Trigonal Hg4SeTe3 from first principles

This crystal was modelled from Pb4SeTe3 (R-3m; itself made from PbTe by substitution) by replacing Pb by Hg.

PBE: plane-wave DFT (VASP), gave the structure
PET-OMAD-S: machine-learned potential, relaxed for itself

Computing times, on virtual CPUs of a shared server
Method | k-points | One run
PBE (VASP) | 9×9×9 | 1.7 min on 8 CPUs
PET-OMAD-S | n/a | under 1 s on 1 CPU
One run is the wall time to compute the 8-atom cell from scratch, at fixed geometry with those k-points, plus any analysis of its bands, orbitals and charges, which differs between methods.

A machine-learned potential finds that this structure, once disturbed, distorts and gains at least 119 meV per atom. The density of states is a broadened average over interpolated bands, and can be 20% or more from the value at the Fermi level itself.

The crystal is trigonal, R-3m (No. 166, hexagonal axes), with a = 4.275 Å, c = 42.226 Å. Its sites are Se 3b (0, 0, 1/2); Te 6c (0, 0, 0.2481), 3a (0, 0, 0); Hg 6c (0, 0, 0.3765), 6c (0, 0, 0.1287).

Property | PBE | PET-OMAD-S
Formation energy (eV/atom) | −0.018 | −0.075
Volume per atom (Å³) | 27.85 | 25.93
Bulk modulus (GPa) | n/a | 59
Density of states at E_F (states/eV per atom) | 0.54 | n/a
Shear modulus (GPa) | n/a | 18
Debye temperature from elasticity (K) | n/a | 152
Highest phonon at Γ (cm⁻¹) | n/a | 118

It has no band gap in PBE. With 11×11×11 k-points in place of 9×9×9, PBE gives a density of states at E_F of 0.61 states/eV per atom.

At 0 K, local-orbital PBEsol in the program SIESTA finds no imaginary vibration at the zone centre, though PET-OMAD-S finds it unstable, with imaginary vibration at the zone centre (down to 42i cm⁻¹).